Relaxed structures: YLuO3

In YLuO3, every Lu atom was replaced by Sc, In or La. Each began in the structure of YLuO3, and the atoms and the lattice relaxed within its symmetry.

YScO3 (R3c), relaxed in PBEsol:
{"group": "R3c", "cell": {"a": 5.536, "c": 14.27}, "sites": [["O", "18b", 0.0232, 0.3929, 0.4133], ["Sc", "6a", 0, 0, 0.1454], ["Y", "6a", 0, 0, 0.3648]]}

LaYO3 (R3c), relaxed in PBEsol:
{"group": "R3c", "cell": {"a": 5.969, "c": 14.976}, "sites": [["La", "6a", 0, 0, 0.369], ["O", "18b", 0.0297, 0.3967, 0.9125], ["Y", "6a", 0, 0, 0.1436]]}

YScO3 (R3c), held on the lattice of YLuO3, relaxed in PBEsol:
{"group": "R3c", "cell": {"a": 5.683, "c": 14.825}, "sites": [["O", "18b", 0.023, 0.3895, 0.415], ["Sc", "6a", 0, 0, 0.1449], ["Y", "6a", 0, 0, 0.3602]]}
